Cd3MnSe4 (R3m)

Cd3MnSe4 was built from Cd3ZnS4 (R3m; itself made from CdS by substitution) by replacing S by Se, then replacing Zn by Mn.

Method
Our DFT code relaxed the cell in HSE06, with our DFT code's soft PAW datasets, plane waves to 420 eV, Gaussian smearing of 0.02 eV, and energies, forces and stresses corrected to twice the k-points along each axis by r2SCAN's change. A copy was also relaxed with r2SCAN (our DFT code).

Computing times, on virtual CPUs of a shared AMD EPYC server
Method | k-points | One run
HSE06 (our DFT code) | 4×4×4 | 96 s on 4 CPUs
r2SCAN (our DFT code) | 7×7×7 | 2.1 min on 2 CPUs
r2SCAN+rVV10 (our DFT code) | 7×7×7 | 79 s on 2 CPUs
HSE12s (our DFT code) | 4×4×4 | 2.1 min on 4 CPUs
One run is the wall time to compute the 8-atom cell from scratch, at fixed geometry with those k-points, plus any analysis of its bands, orbitals and charges, which differs between methods. Semilocal runs correct the energies, forces and stresses of HSE06 (our DFT code) and HSE12s (our DFT code) for a coarse k-mesh, and a single run's time leaves them out.

The formation energy's elemental references include antiferromagnetic fcc Mn. The HSE06 k-mesh is coarse, which can put its gap about 0.05 eV off. Bulk Cd3MnSe4 was computed with parallel spins. At its relaxed geometry under PBEsol, the lower of two antiparallel starts ends about 100 meV per magnetic atom lower, so the moment, gap and stability given are not the ground state's.

Properties
Band gap (eV): HSE06 gives 1.35, r2SCAN gives 0.64
Formation energy (eV/atom): HSE06 gives −0.833, r2SCAN gives −0.799
Spin moment per atom (μB): HSE06 gives 0.62, r2SCAN gives 0.62
Volume per atom (Å³): HSE06 gives 28.28, r2SCAN gives 28.01

Local-orbital LDA in the program CP2K disagrees on the band gap, giving 0.00 eV. AM05 in the program VASP disagrees on the band gap, giving 0.00 eV. OFR2 in the program VASP has no result, as it failed a test of convergence.

Stability
At 0 K, HSE06 finds no imaginary vibration at the zone centre.

Structure
The crystal is trigonal (R3m). Its primitive cell in fractional coordinates:
a, b, c = 4.314, 4.314, 14.261 Å; α, β, γ = 98.7°, 98.7°, 60°
Se 0.9352 0.9352 0.8056
Se 0.1897 0.1897 0.569
Se 0.4382 0.4382 0.3145
Se 0.6868 0.6868 0.0604
Mn 0.2506 0.2506 0.7516
Cd 0.9984 0.9984 0.9953
Cd 0.5012 0.5012 0.5037
Cd 0.7499 0.7499 0.2497